Relaxed structures: Rb2CaMgBi2

One point defect at a time was put into Rb2CaMgBi2: Ca-on-Mg antisite; Rb-on-Ca antisite; Ca-on-Rb antisite. The perfect cell has 24 atoms. Its lattice was held, and the atoms relaxed.

Rb2CaMgBi2 (P-4m2), relaxed in r2SCAN+D3(BJ):
{"group": "P-4m2", "cell": {"a": 5.153, "c": 8.637}, "sites": [["Bi", "2g", 0, 0.5, 0.7978], ["Ca", "1a", 0, 0, 0], ["Mg", "1b", 0.5, 0.5, 0], ["Rb", "2g", 0, 0.5, 0.357]]}

A neutral Ca-on-Mg antisite in Rb2CaMgBi2 (P-4m2), 24-atom cell, relaxed in r2SCAN:
{"group": "I-4m2", "cell": {"a": 10.393, "c": 17.459}, "sites": [["Bi", "8i", 0, 0.2491, 0.6015], ["Bi", "8i", 0, 0.2591, 0.1005], ["Ca", "2a", 0, 0, 0], ["Ca", "8g", 0.2464, 0.2464, 0.5], ["Mg", "2b", 0, 0, 0.5], ["Mg", "4f", 0, 0.5, 0.0009], ["Rb", "8i", 0, 0.2516, 0.3199], ["Rb", "8i", 0, 0.2527, 0.8211]]}

A neutral Ca-on-Mg antisite in Rb2CaMgBi2 (P-4m2), 24-atom cell, relaxed in PBEsol:
{"group": "I-4m2", "cell": {"a": 10.283, "c": 17.284}, "sites": [["Bi", "8i", 0, 0.2491, 0.6028], ["Bi", "8i", 0, 0.2588, 0.1017], ["Ca", "2a", 0, 0, 0], ["Ca", "8g", 0.2465, 0.2465, 0.5], ["Mg", "2b", 0, 0, 0.5], ["Mg", "4f", 0, 0.5, 0.0003], ["Rb", "8i", 0, 0.2519, 0.3205], ["Rb", "8i", 0, 0.2524, 0.8216]]}

A neutral Ca-on-Mg antisite in Rb2CaMgBi2 (P-4m2), 24-atom cell, relaxed in r2SCAN+D3(BJ):
{"group": "I-4m2", "cell": {"a": 10.305, "c": 17.274}, "sites": [["Bi", "8i", 0, 0.2491, 0.6026], ["Bi", "8i", 0, 0.2592, 0.1017], ["Ca", "2a", 0, 0, 0], ["Ca", "8g", 0.2465, 0.2465, 0.5], ["Mg", "2b", 0, 0, 0.5], ["Mg", "4f", 0, 0.5, 0.0007], ["Rb", "8i", 0, 0.2513, 0.3194], ["Rb", "8i", 0, 0.2523, 0.8206]]}

A neutral Rb-on-Ca antisite in Rb2CaMgBi2 (P-4m2), 24-atom cell, spin-polarized, relaxed in r2SCAN:
{"group": "I-4m2", "cell": {"a": 10.393, "c": 17.459}, "sites": [["Bi", "8i", 0, 0.2473, 0.3978], ["Bi", "8i", 0, 0.2685, 0.8952], ["Ca", "2b", 0, 0, 0.5], ["Ca", "4f", 0, 0.5, 0.0059], ["Mg", "8g", 0.2452, 0.2452, 0.5], ["Rb", "2a", 0, 0, 0], ["Rb", "8i", 0, 0.246, 0.1773], ["Rb", "8i", 0, 0.2476, 0.6789]]}

A neutral Rb-on-Ca antisite in Rb2CaMgBi2 (P-4m2), 24-atom cell, spin-polarized, relaxed in PBEsol:
{"group": "I-4m2", "cell": {"a": 10.283, "c": 17.284}, "sites": [["Bi", "8i", 0, 0.2472, 0.3965], ["Bi", "8i", 0, 0.2686, 0.8943], ["Ca", "2b", 0, 0, 0.5], ["Ca", "4f", 0, 0.5, 0.0062], ["Mg", "8g", 0.2458, 0.2458, 0.5], ["Rb", "2a", 0, 0, 0], ["Rb", "8i", 0, 0.2462, 0.1771], ["Rb", "8i", 0, 0.2472, 0.6783]]}

A neutral Rb-on-Ca antisite in Rb2CaMgBi2 (P-4m2), 24-atom cell, spin-polarized, relaxed in r2SCAN+D3(BJ):
{"group": "I-4m2", "cell": {"a": 10.305, "c": 17.274}, "sites": [["Bi", "8i", 0, 0.2472, 0.3966], ["Bi", "8i", 0, 0.2685, 0.8944], ["Ca", "2b", 0, 0, 0.5], ["Ca", "4f", 0, 0.5, 0.0062], ["Mg", "8g", 0.2455, 0.2455, 0.5], ["Rb", "2a", 0, 0, 0], ["Rb", "8i", 0, 0.2457, 0.1777], ["Rb", "8i", 0, 0.2471, 0.6793]]}

A neutral Ca-on-Rb antisite in Rb2CaMgBi2 (P-4m2), 24-atom cell, relaxed in r2SCAN:
24
Lattice="0 10.3931 0 -10.3931 0 0 5.1966 5.1966 8.7293" pbc="T T T"
Mg -7.81 7.795 0.032
Mg -2.583 7.795 0.032
Ca -5.197 5.206 0.09
Ca -5.197 10.384 0.09
Bi -7.884 5.083 1.804
Bi -2.509 5.083 1.804
Bi -7.884 10.506 1.804
Bi -2.509 10.506 1.804
Ca 0 2.598 2.566
Rb 0 7.795 3.13
Rb -5.197 2.598 3.169
Rb -5.197 7.795 3.182
Rb -2.515 5.136 5.617
Rb 2.515 5.136 5.617
Rb -2.515 10.454 5.617
Rb 2.515 10.454 5.617
Bi -5.197 7.795 6.982
Bi 0 7.795 7.049
Bi -5.197 12.991 6.984
Bi 0 12.991 7.001
Ca -5.197 5.181 8.662
Mg -2.6 7.795 8.718
Mg 2.6 7.795 8.718
Ca -5.197 10.408 8.662

A neutral Ca-on-Rb antisite in Rb2CaMgBi2 (P-4m2), 24-atom cell, relaxed in PBEsol:
24
Lattice="0 10.2827 0 -10.2827 0 0 5.1414 5.1414 8.6421" pbc="T T T"
Mg -7.729 7.712 0.035
Mg -2.554 7.712 0.035
Ca -5.141 5.148 0.085
Ca -5.141 10.276 0.085
Bi -7.8 5.029 1.807
Bi -2.483 5.029 1.807
Bi -7.8 10.395 1.807
Bi -2.483 10.395 1.807
Ca 0 2.571 2.553
Rb -5.141 2.571 3.128
Rb -5.141 7.712 3.143
Rb 0 7.712 3.092
Rb -2.495 5.085 5.57
Rb 2.495 5.085 5.57
Rb -2.495 10.339 5.57
Rb 2.495 10.339 5.57
Bi -5.141 7.712 6.893
Bi -5.141 12.853 6.891
Bi 0 12.853 6.904
Bi 0 7.712 6.951
Ca -5.141 5.126 8.577
Mg -2.574 7.712 8.624
Mg 2.574 7.712 8.624
Ca -5.141 10.298 8.577

A neutral Ca-on-Rb antisite in Rb2CaMgBi2 (P-4m2), 24-atom cell, relaxed in r2SCAN+D3(BJ):
24
Lattice="0 10.3052 0 -10.3052 0 0 5.1526 5.1526 8.6371" pbc="T T T"
Mg -7.733 2.576 0.007
Mg -2.572 2.576 0.007
Mg -7.745 7.729 0.015
Mg -2.56 7.729 0.015
Ca -5.153 5.192 0.054
Ca -5.153 10.266 0.054
Bi -7.8 5.057 1.802
Bi -2.505 5.057 1.802
Bi -7.8 10.401 1.802
Bi -2.505 10.401 1.802
Ca 0 2.576 2.67
Rb -5.153 2.576 3.13
Rb 0 7.729 3.116
Rb -5.153 7.729 3.152
Rb -2.528 5.124 5.552
Rb 2.528 5.124 5.552
Rb -2.528 10.334 5.552
Rb 2.528 10.334 5.552
Bi 0 12.881 6.79
Bi -5.153 7.729 6.889
Bi -5.153 12.881 6.901
Bi 0 7.729 6.965
Ca -5.153 5.148 8.593
Ca -5.153 10.31 8.593
